Relaxed structures from a DFT study of Cr on B's site in BAs (F-43m); neutral

They can include metastable forms, forms that only their symmetry keeps from distorting, and reference structures, such as a clean host or a free molecule. Many lattices were held, and may come from another functional.

A supercell with the defect (32 As, 31 B and 1 Cr atoms, net moment 3 μB), relaxed in r2SCAN:
64
Lattice="0 9.573 0 -9.573 0 0 0 0 9.573" pbc="T T T"
As -3.592 1.195 1.193
As -5.963 3.61 1.193
As -1.195 3.592 1.193
As -8.378 5.981 1.193
As -3.61 5.963 1.193
As -5.981 8.378 1.193
As -8.245 1.328 1.326
As -1.328 8.245 1.326
B -7.143 0.001 2.427
B -9.572 2.43 2.427
B -4.785 2.393 2.39
B -7.18 4.788 2.39
B -2.393 4.785 2.39
B -0.001 7.143 2.427
B -4.788 7.181 2.39
B -2.43 9.572 2.427
As -5.963 1.196 3.608
As -1.195 1.196 3.589
As -8.377 3.611 3.608
As -3.589 3.589 3.586
As -5.985 5.985 3.586
As -1.196 5.963 3.608
As -8.378 8.378 3.589
As -3.61 8.377 3.608
B -4.787 0 4.784
B 0 0 4.784
B -7.18 2.393 4.786
B -2.393 2.393 4.782
B -4.787 4.787 4.784
B 0 4.787 4.784
B -7.18 7.18 4.782
B -2.393 7.18 4.786
As -8.378 1.195 5.978
As -3.611 1.196 5.96
As -5.984 3.589 5.982
As -1.196 3.611 5.96
As -8.377 5.963 5.96
As -3.589 5.985 5.982
As -5.962 8.377 5.96
As -1.195 8.378 5.978
B -2.43 0.002 7.14
B -0.001 2.43 7.14
B -9.572 7.143 7.14
B -7.143 9.572 7.14
B -4.788 2.393 7.178
B -7.18 4.785 7.178
B -2.393 4.788 7.178
B -4.785 7.18 7.178
As -1.328 1.328 8.242
As -8.245 8.245 8.242
As -5.981 1.195 8.375
As -8.378 3.592 8.375
As -3.61 3.611 8.375
As -5.963 5.963 8.375
As -1.195 5.981 8.375
As -3.592 8.378 8.375
B -4.787 0 9.57
Cr 0 0 9.57
B -7.143 2.43 9.572
B -2.43 2.43 9.569
B -4.787 4.787 9.571
B 0 4.787 9.57
B -7.143 7.143 9.569
B -2.43 7.143 9.572

A supercell with the defect (108 As, 107 B and 1 Cr atoms, net moment 3 μB), relaxed in r2SCAN:
216
Lattice="0 14.3596 0 -14.3596 0 0 0 0 14.3596" pbc="T T T"
B -4.788 -0.001 0.001
B -4.796 4.798 0
B -7.182 7.177 0.001
B -2.394 7.18 -0.001
B -4.817 9.542 0.003
B -9.561 9.563 0
B -0.001 9.571 0.001
B -2.462 11.897 0.012
B -7.18 11.965 -0.001
Cr -0.077 14.286 0.072
As -8.373 1.199 1.196
As -3.59 1.189 1.199
As -10.733 3.627 1.192
As -5.983 3.591 1.197
As -1.193 3.597 1.193
As -13.161 5.987 1.196
As -8.369 5.99 1.196
As -3.592 5.985 1.197
As -10.768 8.376 1.197
As -5.998 8.361 1.199
As -1.199 8.374 1.199
As -3.639 10.72 1.201
As -13.17 10.769 1.199
As -8.375 10.768 1.197
As -10.763 13.166 1.194
As -5.986 13.16 1.199
As -13.034 1.325 1.261
As -1.399 12.959 1.402
B -11.94 0.003 2.413
B -7.18 0.001 2.394
B -14.357 2.42 2.413
B -9.566 2.399 2.391
B -4.786 2.391 2.392
B -11.961 4.793 2.391
B -7.179 4.788 2.393
B -2.392 4.788 2.392
B -9.571 7.181 2.393
B -4.791 7.176 2.395
B 0.001 7.18 2.394
B -11.968 9.573 2.392
B -7.184 9.569 2.395
B -2.401 9.559 2.401
B -9.571 11.967 2.392
B -4.8 11.959 2.401
B -0.011 11.896 2.464
B -2.463 14.348 2.463
As -10.75 1.199 3.607
As -5.986 1.195 3.594
As -1.199 1.19 3.591
As -13.161 3.61 3.607
As -8.373 3.592 3.591
As -3.588 3.587 3.588
As -10.767 5.986 3.591
As -5.984 5.98 3.592
As -1.197 5.985 3.592
As -13.164 8.373 3.594
As -8.379 8.376 3.592
As -3.596 8.368 3.596
As -1.201 10.72 3.64
As -10.772 10.771 3.588
As -5.992 10.764 3.596
As -13.17 13.161 3.591
As -8.375 13.162 3.592
As -3.64 13.159 3.64
B -9.561 0 4.796
B -0.001 -0.001 4.788
B -11.963 2.396 4.788
B -7.179 2.395 4.786
B -2.392 2.391 4.786
B -9.571 4.788 4.785
B -4.785 4.784 4.785
B 0 4.798 4.796
B -11.964 7.181 4.786
B -7.18 7.179 4.786
B -2.395 7.176 4.791
B -0.003 9.542 4.818
B -9.575 9.574 4.785
B -4.789 9.57 4.789
B -11.968 11.967 4.786
B -7.184 11.964 4.791
B -2.401 11.958 4.8
B -4.818 14.357 4.818
As -13.162 1.197 5.982
As -8.371 1.198 5.987
As -3.595 1.195 5.986
As -10.766 3.593 5.982
As -5.982 3.59 5.982
As -1.197 3.591 5.983
As -13.161 5.989 5.987
As -8.376 5.984 5.983
As -3.592 5.98 5.984
As -10.769 8.377 5.982
As -5.985 8.374 5.985
As -1.199 8.361 5.999
As -13.164 10.765 5.986
As -8.379 10.768 5.984
As -3.596 10.764 5.992
As -10.768 13.162 5.983
As -5.998 13.161 5.998
As -1.199 13.16 5.986
B -11.963 0.002 7.177
B -7.182 -0.001 7.182
B -2.394 0.001 7.18
B -14.358 2.396 7.177
B -9.569 2.397 7.176
B -4.786 2.395 7.179
B -11.962 4.791 7.176
B -7.178 4.788 7.178
B -2.393 4.788 7.179
B -9.572 7.182 7.178
B -4.786 7.18 7.18
B -0.001 7.177 7.182
B -11.964 9.573 7.179
B -7.18 9.573 7.18
B -2.395 9.569 7.184
B -9.571 11.967 7.179
B -4.791 11.965 7.184
B 0.001 11.965 7.18
As -10.763 1.199 8.369
As -5.987 1.198 8.371
As -1.196 1.199 8.373
As -13.16 3.596 8.369
As -8.375 3.592 8.375
As -3.592 3.593 8.373
As -10.767 5.985 8.375
As -5.983 5.984 8.376
As -1.196 5.991 8.369
As -13.161 8.373 8.371
As -8.376 8.377 8.376
As -3.592 8.376 8.38
As -10.767 10.768 8.373
As -5.984 10.768 8.38
As -1.197 10.768 8.375
As -13.161 13.164 8.373
As -8.369 13.163 8.369
As -3.592 13.162 8.375
B -14.355 0.004 9.566
B -9.55 0.004 9.55
B -4.796 0 9.561
B -11.96 2.4 9.562
B -7.176 2.397 9.569
B -2.391 2.399 9.566
B -14.356 4.81 9.55
B -9.57 4.79 9.57
B -4.785 4.788 9.571
B -11.962 7.184 9.569
B -7.178 7.182 9.572
B -2.393 7.181 9.572
B -9.571 9.575 9.571
B -4.785 9.574 9.575
B 0 9.563 9.561
B -11.961 11.968 9.566
B -7.179 11.967 9.572
B -2.392 11.967 9.571
As -3.607 1.199 10.75
As -1.192 3.628 10.732
As -13.16 10.752 10.75
As -10.732 13.168 10.732
As -13.155 1.205 10.753
As -8.369 1.199 10.763
As -10.766 3.594 10.766
As -5.982 3.593 10.766
As -13.16 5.991 10.763
As -8.375 5.985 10.767
As -3.591 5.987 10.767
As -10.766 8.377 10.766
As -5.982 8.377 10.769
As -1.197 8.376 10.768
As -8.373 10.768 10.767
As -3.588 10.772 10.772
As -5.983 13.162 10.768
As -1.193 13.166 10.762
B -11.908 0.01 11.908
B -2.413 0.003 11.939
B -14.349 2.453 11.907
B -14.357 11.947 11.94
B -7.177 0.002 11.963
B -9.562 2.399 11.96
B -4.788 2.396 11.963
B -11.96 4.797 11.96
B -7.176 4.791 11.962
B -2.391 4.794 11.961
B -14.358 7.183 11.963
B -9.569 7.184 11.963
B -4.786 7.181 11.964
B -11.963 9.571 11.963
B -7.179 9.573 11.964
B -2.392 9.573 11.968
B -9.566 11.968 11.961
B -4.786 11.968 11.968
As -1.261 1.329 13.031
As -13.033 13.099 13.033
As -10.754 1.205 13.155
As -5.982 1.197 13.162
As -13.155 3.606 13.155
As -8.369 3.596 13.16
As -3.607 3.61 13.16
As -10.763 5.991 13.16
As -5.987 5.989 13.161
As -1.196 5.987 13.161
As -13.162 8.378 13.162
As -8.371 8.373 13.161
As -3.594 8.374 13.164
As -10.75 10.753 13.161
As -5.986 10.765 13.164
As -1.199 10.769 13.17
As -8.373 13.164 13.161
As -3.59 13.161 13.17
B -11.909 2.451 14.349
B -9.567 0.004 14.355
B -7.177 2.396 14.358
B -2.412 2.42 14.356
B -14.355 4.793 14.355
B -9.551 4.809 14.356
B -11.963 7.183 14.358
B -11.94 11.947 14.357

A supercell with the defect (32 As, 31 B and 1 Cr atoms, net moment 3 μB), relaxed in HSE06 with r2SCAN's correction to the forces for the k-mesh:
64
Lattice="0 9.5368 0 -9.5368 0 0 0 0 9.5368" pbc="T T T"
B -2.423 7.114 0.001
As -3.579 1.189 1.192
As -5.94 3.596 1.192
As -1.192 3.577 1.192
As -3.599 5.937 1.192
As -8.348 5.958 1.192
As -5.959 8.345 1.192
As -8.205 1.332 1.331
As -1.334 8.203 1.334
B -7.114 0.001 2.42
B -2.423 -0.001 2.423
B -9.536 2.423 2.42
B -4.766 2.384 2.382
B -7.153 4.771 2.382
B -2.383 4.767 2.383
B -0.001 7.114 2.423
B -4.769 7.154 2.383
As -5.941 1.19 3.598
As -1.192 1.189 3.579
As -8.347 3.596 3.598
As -3.576 3.574 3.576
As -1.192 5.937 3.6
As -5.963 5.961 3.576
As -8.347 8.345 3.579
As -3.6 8.344 3.6
B -9.536 0.001 4.767
B -4.768 0.001 4.768
B -7.152 2.385 4.768
B -2.382 2.384 4.766
B -9.536 4.769 4.768
B -4.767 4.77 4.767
B -7.152 7.154 4.766
B -2.383 7.154 4.769
As -3.598 1.19 5.941
As -1.192 3.597 5.94
As -8.347 5.938 5.941
As -5.94 8.344 5.94
As -8.346 1.19 5.958
As -5.962 3.574 5.962
As -3.576 5.961 5.963
As -1.192 8.345 5.959
B -7.112 0.002 7.112
B -2.42 0.001 7.114
B -9.535 2.425 7.112
B -9.536 7.116 7.114
B -4.768 2.385 7.152
B -7.152 4.769 7.152
B -2.383 4.771 7.153
B -4.766 7.154 7.153
As -1.331 1.331 8.205
As -8.205 8.206 8.205
As -5.958 1.19 8.346
As -8.346 3.578 8.346
As -3.598 3.596 8.347
As -5.941 5.939 8.347
As -1.192 5.958 8.347
As -3.579 8.345 8.347
Cr -9.535 0.001 9.536
B -4.767 0.001 9.535
B -7.112 2.425 9.535
B -2.42 2.422 9.536
B -9.536 4.77 9.535
B -4.768 4.769 9.536
B -7.114 7.116 9.536

A supercell with the defect (32 As, 31 B and 1 Cr atoms, net moment 3 μB), relaxed in PBEsol with r2SCAN's correction to the forces for the k-mesh:
64
Lattice="0 9.5552 0 -9.5552 0 0 0 0 9.5552" pbc="T T T"
B -4.777 0 0
B -7.133 2.422 0.001
B -2.427 2.427 0.003
B -4.775 4.78 0
B 0 4.778 0
B -7.128 7.128 0.003
As -3.587 1.192 1.195
As -5.953 3.602 1.196
As -1.194 3.584 1.194
As -8.363 5.968 1.195
As -3.6 5.955 1.195
As -5.971 8.361 1.194
As -8.233 1.322 1.334
As -1.307 8.248 1.307
B -2.419 0.003 2.419
B -4.776 2.389 2.388
B -0.003 2.427 2.427
B -7.166 4.779 2.388
B -2.387 4.778 2.387
B -9.552 7.136 2.419
B -4.777 7.169 2.387
B -7.128 9.552 2.427
As -5.952 1.194 3.606
As -1.195 1.192 3.587
As -8.361 3.603 3.606
As -3.583 3.582 3.583
As -5.973 5.972 3.583
As -1.195 5.955 3.6
As -8.363 8.36 3.587
As -3.6 8.36 3.6
B -4.775 0 4.775
B 0 0 4.777
B -7.168 2.388 4.78
B -2.388 2.389 4.776
B -4.777 4.778 4.777
B 0 4.78 4.775
B -7.166 7.167 4.776
B -2.387 7.168 4.777
As -8.365 1.19 5.974
As -3.606 1.194 5.952
As -5.975 3.58 5.975
As -1.196 3.603 5.953
As -8.361 5.949 5.952
As -3.583 5.972 5.973
As -5.953 8.359 5.953
As -1.195 8.361 5.971
B -0.001 2.422 7.133
B -0.003 7.128 7.128
B -7.133 9.554 7.133
B -2.427 9.553 7.128
B -4.78 2.388 7.168
B -7.168 4.775 7.168
B -2.388 4.779 7.166
B -4.776 7.167 7.166
As -1.334 1.322 8.233
As -8.234 8.222 8.233
As -5.974 1.19 8.365
As -8.365 3.581 8.365
As -3.606 3.603 8.362
As -5.952 5.949 8.362
As -1.195 5.968 8.363
As -3.587 8.36 8.363
Cr -9.539 0.016 9.539
B -2.419 7.137 9.552
